LaPtPdAu (Pmmm)

This crystal was built from LaRhPdAu (Pmmm) by replacing Rh by Pt.

Method
The geometry is from r2SCAN (our DFT code, 500 eV cutoff) under symmetry constraints. Values from PBEsol (our DFT code) follow a separate relaxation.

Computing times, on virtual CPUs of a shared AMD EPYC server
Method | k-points | One run
r2SCAN (our DFT code) | 10×9×9 | 46 s on 1 CPU
PBEsol (our DFT code) | 10×9×9 | 29 s on 1 CPU
TPSS (VASP) | 10×9×9 | not given
HSE06 (our DFT code) | 8×7×7 | 32 s on 4 CPUs
One run is the wall time to compute the 4-atom cell from scratch, at fixed geometry with those k-points, plus any analysis of its bands, orbitals and charges, which differs between methods.

The plasma energy is the unscreened one, from the bands' slopes on the Fermi surface, which was sampled on a fine grid of its own, and not on the k-mesh. It is not the plasmon's energy, which is shifted by transitions between bands. Among metals that have been measured, Drude fits to optical data mostly come within 10% of such values for simple and noble metals. They are up to about 40% lower for transition metals and their compounds, and lower still for strongly correlated ones. The mean over directions is a root mean square. Spin-orbit coupling can matter with Au and Pt: in tests on metals with 5d elements, it lowered the plasma energy by 5% typically and 17% at most. The resistivity is only the part that phonons cause in a perfect, ordered crystal, by the Boltzmann equation with harmonic phonons and no thermal expansion. In tests, half of 74 compounds measured 1.1 to 2 times r2SCAN's value, or 1.2 to 2.1 times PBEsol's, in part from their defects. A quarter measured more, carbides often several times as much, and a few about a third less than was computed. Spin-orbit coupling is left out, and can matter with Au or Pt: in tests with Ta, W, Re, Ir and Pt, leaving it out put the resistivity 4 to 36% low. The mean over directions is the inverse of the mean conductivity, and is near a polycrystal's value.

Structure
The crystal is orthorhombic, Pmmm (No. 47), with a = 4.061 Å, b = 4.351 Å, c = 4.418 Å. Its sites are Pt 1d (1/2, 0, 1/2); Pd 1f (1/2, 1/2, 0); La 1a (0, 0, 0); Au 1g (0, 1/2, 1/2).

Stability
At 0 K, r2SCAN finds no imaginary vibration in a supercell of 108 atoms.

Properties
Method | Formation energy (eV/atom) | Volume per atom (Å³) | Resistivity from phonons at 300 K (mean over directions), in μΩ cm | Drude plasma energy (mean over directions), in eV
r2SCAN | −0.787 | 19.52 | 14.4 | 3.88
PBEsol | −0.731 | 18.81 | 12.8 | 3.66

It has no band gap in r2SCAN. It has none in HSE06 either.